Relaxed structures: GeTe

One point defect at a time was put into GeTe: Te-on-Ge antisite; Te vacancy; Ge interstitial. The perfect cell has 32 atoms. Its lattice was held, and the atoms relaxed.

A neutral Te-on-Ge antisite in GeTe (R3m), 32-atom cell, relaxed in PBEsol (GPAW):
{"group": "R3m", "cell": {"a": 16.622, "c": 10.427}, "sites": [["Ge", "9b", 0.0836, 0.1672, 0.6663], ["Ge", "9b", 0.1669, 0.0835, 0.3347], ["Ge", "9b", 0.1672, 0.3344, 0.338], ["Ge", "18c", 0.0816, 0.4144, 0.6658], ["Te", "3a", 0, 0, 0.0065], ["Te", "3a", 0, 0, 0.5211], ["Te", "9b", 0.0842, 0.1685, 0.1907], ["Te", "9b", 0.1667, 0.3335, 0.8536], ["Te", "9b", 0.1786, 0.0893, 0.8435], ["Te", "18c", 0.0844, 0.4162, 0.1888]]}

A neutral Te vacancy in GeTe (R3m), 32-atom cell, relaxed in PBEsol (GPAW):
{"group": "R3m", "cell": {"a": 16.622, "c": 10.427}, "sites": [["Ge", "3a", 0, 0, 0.0258], ["Ge", "9b", 0.0006, 0.5003, 0.0255], ["Ge", "9b", 0.0602, 0.1204, 0.6703], ["Ge", "9b", 0.1813, 0.0906, 0.3345], ["Ge", "18c", 0.0072, 0.2575, 0.0203], ["Te", "9b", 0.0843, 0.1686, 0.169], ["Te", "9b", 0.1662, 0.0831, 0.8413], ["Te", "9b", 0.167, 0.334, 0.8383], ["Te", "18c", 0.0008, 0.2481, 0.5049]]}

A neutral Ge interstitial in GeTe (R3m), 32-atom cell, relaxed in PBEsol (GPAW):
{"group": "R3m", "cell": {"a": 16.622, "c": 10.427}, "sites": [["Ge", "3a", 0, 0, 0.0596], ["Ge", "3a", 0, 0, 0.7592], ["Ge", "9b", 0.0018, 0.5009, 0.7657], ["Ge", "9b", 0.0845, 0.169, 0.4414], ["Ge", "9b", 0.1798, 0.0899, 0.0991], ["Ge", "18c", 0.0039, 0.2556, 0.7591], ["Te", "3a", 0, 0, 0.3137], ["Te", "9b", 0.0889, 0.1778, 0.9023], ["Te", "9b", 0.1703, 0.0852, 0.59], ["Te", "9b", 0.1713, 0.3425, 0.5844], ["Te", "18c", 0.0014, 0.2477, 0.2519]]}
